Relaxed structures: CoCl3

One point defect at a time was put into a sheet of CoCl3: Cl vacancy; Co vacancy. The perfect cell has 32 atoms. Its lattice was held, and the atoms relaxed.

A sheet of CoCl3, relaxed in r2SCAN (our DFT code):
32
Lattice="11.5166 0 0 -5.7583 9.9736 0 0 0 15.557" pbc="T T F"
Cl 3.699 0 6.514
Cl 9.458 0 6.514
Cl 1.03 1.783 6.514
Cl 6.788 1.783 6.514
Cl -1.85 3.204 6.514
Cl 3.909 3.204 6.514
Cl 0.82 4.987 6.514
Cl 6.578 4.987 6.514
Cl -1.85 6.77 6.514
Cl 3.909 6.77 6.514
Cl -4.729 8.19 6.514
Cl 1.03 8.19 6.514
Co 2.879 1.662 7.779
Co 8.637 1.662 7.779
Co 0 3.325 7.779
Co 5.758 3.325 7.779
Co 0 6.649 7.779
Co 5.758 6.649 7.779
Co -2.879 8.311 7.779
Co 2.879 8.311 7.779
Cl 2.059 0 9.043
Cl 7.817 0 9.043
Cl -1.03 1.783 9.043
Cl 4.729 1.783 9.043
Cl 1.85 3.204 9.043
Cl 7.608 3.204 9.043
Cl -0.82 4.987 9.043
Cl 4.938 4.987 9.043
Cl -3.909 6.77 9.043
Cl 1.85 6.77 9.043
Cl -1.03 8.19 9.043
Cl 4.729 8.19 9.043

A sheet of CoCl3, relaxed in r2SCAN+rVV10 (our DFT code):
32
Lattice="11.4469 0 0 -5.7234 9.9133 0 0 0 15.557" pbc="T T F"
Cl 3.686 0 6.513
Cl 9.41 0 6.513
Cl 1.019 1.764 6.513
Cl 6.742 1.764 6.513
Cl -1.843 3.192 6.513
Cl 3.88 3.192 6.513
Cl 0.824 4.957 6.513
Cl 6.548 4.957 6.513
Cl -1.843 6.721 6.513
Cl 3.88 6.721 6.513
Cl -4.705 8.149 6.513
Cl 1.019 8.149 6.513
Co 2.862 1.652 7.779
Co 8.585 1.652 7.779
Co 0 3.304 7.779
Co 5.723 3.304 7.779
Co 0 6.609 7.779
Co 5.723 6.609 7.779
Co -2.862 8.261 7.779
Co 2.862 8.261 7.779
Cl 2.037 0 9.044
Cl 7.761 0 9.044
Cl -1.019 1.764 9.044
Cl 4.705 1.764 9.044
Cl 1.843 3.192 9.044
Cl 7.567 3.192 9.044
Cl -0.824 4.957 9.044
Cl 4.899 4.957 9.044
Cl -3.88 6.721 9.044
Cl 1.843 6.721 9.044
Cl -1.019 8.149 9.044
Cl 4.705 8.149 9.044

A sheet of CoCl3, relaxed in HSE06 (our DFT code):
32
Lattice="11.5364 0 0 -5.7682 9.9908 0 0 0 15.557" pbc="T T F"
Cl 3.694 0 6.517
Cl 9.462 0 6.517
Cl 1.037 1.796 6.517
Cl 6.805 1.796 6.517
Cl -1.847 3.199 6.517
Cl 3.921 3.199 6.517
Cl 0.81 4.995 6.517
Cl 6.578 4.995 6.517
Cl -1.847 6.792 6.517
Cl 3.921 6.792 6.517
Cl -4.731 8.194 6.517
Cl 1.037 8.194 6.517
Co 2.884 1.665 7.779
Co 8.652 1.665 7.779
Co 0 3.33 7.779
Co 5.768 3.33 7.779
Co 0 6.661 7.779
Co 5.768 6.661 7.779
Co -2.884 8.326 7.779
Co 2.884 8.326 7.779
Cl 2.074 0 9.04
Cl 7.842 0 9.04
Cl -1.037 1.796 9.04
Cl 4.731 1.796 9.04
Cl 1.847 3.199 9.04
Cl 7.615 3.199 9.04
Cl -0.81 4.995 9.04
Cl 4.958 4.995 9.04
Cl -3.921 6.792 9.04
Cl 1.847 6.792 9.04
Cl -1.037 8.194 9.04
Cl 4.731 8.194 9.04

A sheet of CoCl3, relaxed in LDA (SIESTA):
32
Lattice="11.1856 0 0 -5.5928 9.687 0 0 0 15.557" pbc="T T F"
Cl 3.625 0 6.533
Cl 9.218 0 6.533
Cl 0.984 1.704 6.533
Cl 6.577 1.704 6.533
Cl -1.813 3.139 6.533
Cl 3.78 3.139 6.533
Cl 0.829 4.843 6.533
Cl 6.421 4.843 6.533
Cl -1.813 6.548 6.533
Cl 3.78 6.548 6.533
Cl -4.609 7.983 6.533
Cl 0.984 7.983 6.533
Co 2.796 1.614 7.779
Co 8.389 1.614 7.779
Co 0 3.229 7.779
Co 5.593 3.229 7.779
Co 0 6.458 7.779
Co 5.593 6.458 7.779
Co -2.796 8.072 7.779
Co 2.796 8.072 7.779
Cl 1.968 0 9.024
Cl 7.561 0 9.024
Cl -0.984 1.704 9.024
Cl 4.609 1.704 9.024
Cl 1.813 3.139 9.024
Cl 7.405 3.139 9.024
Cl -0.829 4.843 9.024
Cl 4.764 4.843 9.024
Cl -3.78 6.548 9.024
Cl 1.813 6.548 9.024
Cl -0.984 7.983 9.024
Cl 4.609 7.983 9.024

A neutral Cl vacancy in a sheet of CoCl3, 32-atom cell, spin-polarized, relaxed in LDA (SIESTA) (doubtful):
31
Lattice="11.1856 0 0 -5.5928 9.687 0 0 0 15.557" pbc="T T F"
Cl 6.397 1.717 6.418
Cl 0.907 5.006 6.418
Cl 3.62 0.001 6.548
Cl 6.388 4.831 6.506
Cl -1.785 6.571 6.506
Cl 3.782 6.552 6.548
Cl -4.599 7.966 6.53
Cl 0.968 1.665 6.573
Cl -1.75 3.031 6.616
Cl 3.683 3.17 6.584
Cl 1.006 8.083 6.584
Cl 3.667 9.681 6.573
Co 8.247 1.569 7.688
Co 0.111 3.33 7.688
Co 2.781 1.586 7.816
Co 5.542 3.226 7.758
Co 5.603 6.443 7.777
Co 0.028 6.5 7.758
Co -2.788 8.056 7.777
Co 2.828 8.072 7.816
Cl 4.597 1.7 9.041
Cl 7.378 3.103 8.973
Cl -0.783 4.849 8.973
Cl 4.765 4.841 9.035
Cl -3.753 6.5 9
Cl 1.822 6.555 9.041
Cl -0.982 7.981 9.035
Cl 4.647 7.962 9.047
Cl -3.626 9.644 9.047
Cl 7.666 0.021 9.088
Cl 1.741 3.059 9.088

A neutral Co vacancy in a sheet of CoCl3, 32-atom cell, spin-polarized, relaxed in r2SCAN (our DFT code):
31
Lattice="11.5166 0 0 -5.7583 9.9736 0 0 0 15.557" pbc="T T F"
Cl 1.181 1.72 6.424
Cl 9.536 3.104 6.424
Cl 6.524 4.882 6.441
Cl 0.799 5.15 6.424
Cl 3.845 6.87 6.441
Cl -4.611 8.195 6.441
Cl 3.78 0.003 6.522
Cl 6.75 1.712 6.522
Cl 0.987 8.259 6.522
Cl 9.494 0.004 6.555
Cl 3.887 3.234 6.555
Cl -1.865 6.736 6.555
Co 2.838 1.686 7.779
Co 8.678 1.686 7.779
Co 5.758 3.274 7.779
Co 0 6.602 7.779
Co 5.758 6.649 7.779
Co -2.836 8.337 7.779
Co 2.836 8.337 7.779
Cl 2.022 0.004 9.002
Cl 7.737 0.003 9.035
Cl 4.767 1.712 9.035
Cl 7.63 3.234 9.002
Cl 1.865 6.736 9.002
Cl -0.987 8.259 9.035
Cl 10.335 1.72 9.133
Cl 1.98 3.104 9.133
Cl 4.993 4.882 9.116
Cl -0.799 5.15 9.133
Cl -3.845 6.87 9.116
Cl 4.611 8.195 9.116

A neutral Co vacancy in a sheet of CoCl3, 32-atom cell, spin-polarized, relaxed in LDA (SIESTA) (doubtful):
31
Lattice="11.1856 0 0 -5.5928 9.687 0 0 0 15.557" pbc="T T F"
Cl 3.628 0.003 6.543
Cl 1.028 1.716 6.466
Cl 6.577 1.7 6.543
Cl 9.362 3.095 6.466
Cl 6.414 4.843 6.526
Cl 0.796 4.875 6.466
Cl 3.784 6.554 6.526
Cl -4.605 7.976 6.526
Cl 0.98 7.984 6.543
Cl 9.252 0.005 6.561
Cl 3.759 3.166 6.561
Cl -1.825 6.516 6.561
Co 2.71 1.664 7.779
Co 8.475 1.664 7.779
Co 5.593 3.23 7.779
Co 0 6.359 7.779
Co 5.593 6.458 7.779
Co -2.797 8.072 7.779
Co 2.797 8.072 7.779
Cl 1.934 0.005 8.996
Cl 7.558 0.003 9.014
Cl 4.608 1.7 9.014
Cl 7.426 3.166 8.996
Cl 4.772 4.843 9.031
Cl 1.825 6.516 8.996
Cl -3.784 6.554 9.031
Cl -0.98 7.984 9.014
Cl 4.605 7.976 9.031
Cl 10.158 1.716 9.091
Cl 1.824 3.095 9.091
Cl -0.796 4.875 9.091
